Trigonal Pd2S3 from first principles

This crystal was modelled from Pd2Te3 (R-3) by replacing Te by S.

We optimised the atoms and lattice with plane-wave r2SCAN in VASP, keeping the symmetry. We then ran the hybrid HSE06 (VASP) on the result. For comparison we relaxed it with PBEsol (VASP) and the machine-learned potential PET-OMAD-S.

Computing times, on virtual CPUs of a shared Intel Xeon server
Method | k-points | One run
r2SCAN (VASP) | 6×6×6 | not given
r2SCAN (GPAW) | 6×6×6 | 7.5 min on 8 CPUs
PBEsol (VASP) | 6×6×6 | not given
LAK (VASP) | 6×6×6 | not given
MS-PBEl (VASP) | 6×6×6 | not given
HSE06 (VASP) | 6×6×6 | not given
PET-OMAD-S | n/a | under 1 s on 1 CPU
One run is the wall time to compute the 10-atom cell from scratch, at fixed geometry with those k-points, plus any analysis of its bands, orbitals and charges, which differs between methods. HSE06 (VASP) takes its exact exchange from every second k-point along each axis.

The formation energy's elemental references include the S8 molecule. HSE06 tends to make a metal's bands too wide and its moments too large, so a GGA is often nearer to measurement. The density of states is a broadened average over interpolated bands, and can be 20% or more from the value at the Fermi level itself.

The crystal is trigonal (R-3). Its primitive cell in POSCAR format:
Pd2S3
1.0
3.0683 1.7715 5.6839
-3.0683 1.7715 5.6839
0 -3.543 5.6839
Pd S
4 6
Direct
0 0 0
0.5 0.5 0.5
0.1733 0.1733 0.1733
0.8267 0.8267 0.8267
0.0966 0.4102 0.7655
0.9034 0.5898 0.2345
0.7655 0.0966 0.4102
0.2345 0.9034 0.5898
0.4102 0.7655 0.0966
0.5898 0.2345 0.9034

Property | Method and value
Formation energy (eV/atom) | r2SCAN gives −0.266, PBEsol gives −0.266, PET-OMAD-S gives −0.268
Volume per atom (Å³) | r2SCAN gives 18.54, PBEsol gives 17.96, PET-OMAD-S gives 17.85
Bulk modulus (GPa) | PET-OMAD-S gives 68
Density of states at E_F (states/eV per atom) | r2SCAN gives 0.37, HSE06 gives 0.23, PBEsol gives 0.42

It has no band gap in r2SCAN, and the states at the Fermi level are mainly Pd d and S p. It has none in HSE06 either. MS-PBEl in the program VASP disagrees on the formation energy, giving −0.132 eV/atom.

At 0 K, PET-OMAD-S finds no imaginary vibration in a supercell of 80 atoms.